Monoclinic Pb4Hg4Se2Te3S3 from first principles

Pb4Hg4Se2Te3S3 was derived from Pb2Sn2SeTe3 (R3m; itself made from PbTe by substitution) by replacing 50% of the Te by S in an ordered pattern, then replacing Sn by Hg.

How was it computed?
The geometry is from PBEsol (VASP, 450 eV cutoff) under symmetry constraints. Values from r2SCAN (VASP) follow a separate relaxation.

Computing times, on virtual CPUs of a shared Intel Xeon server
Method | k-points | One run
PBEsol (VASP) | 6×3×2 | 4.2 min on 2 CPUs
r2SCAN (VASP) | 6×3×2 | 4.6 min on 8 CPUs
HSE06 (VASP) | 3×2×1 | 3.1 min on 8 CPUs
One run is the wall time to compute the 16-atom cell from scratch, at fixed geometry with those k-points, plus any analysis of its bands, orbitals and charges, which differs between methods.

A machine-learned potential finds that this structure, once disturbed, distorts and gains at least 30 meV per atom. The formation energy's elemental references include the S8 molecule.

What does the calculation predict?
Property | Method and value
Formation energy (eV/atom) | PBEsol gives −0.237, r2SCAN gives −0.315
Volume per atom (Å³) | PBEsol gives 27.28, r2SCAN gives 28.79

It has no band gap in PBEsol. The machine-learned potential PET-OMAD-S has no result, as it relaxes the crystal to another structure.

Where are the atoms?
The crystal is monoclinic (Pm). Its primitive cell in extended XYZ format, in Å:
16
Lattice="-2.0914 -3.6224 0 -6.4142 3.7032 0.0085 2.1506 -1.2416 -14.0934" pbc="T T T"
Se 0.081 -0.047 -10.901
Se -4.167 -0.009 -10.845
Hg -6.361 1.257 -1.444
Hg -2.412 1.392 -1.297
Hg 0.132 -2.491 -12.23
Hg -2.073 1.197 -12.302
Te -0.282 0.163 -0.125
Te -4.203 2.427 -3.116
Te -2.065 1.192 -7.176
S -2.397 -1.031 -13.864
S -2.059 -1.226 -3.788
S 0.058 -2.449 -7.346
Pb 0.006 -0.004 -5.196
Pb -4.083 -0.058 -5.132
Pb -4.343 2.508 -8.9
Pb -1.894 -1.322 -9.026